Relaxed structures: CdSnO3

The crystal structure of CdSnO3 was changed from C2/m to R-3 or Pnma. The composition was held, and the atoms and the lattice relaxed within each structure's symmetry.

CdSnO3 (R-3), relaxed in PBE (VASP):
{"group": "R-3", "cell": {"a": 5.556, "c": 15.275}, "sites": [["Cd", "6c", 0, 0, 0.3664], ["O", "18f", 0.0203, 0.3848, 0.4236], ["Sn", "6c", 0, 0, 0.1544]]}
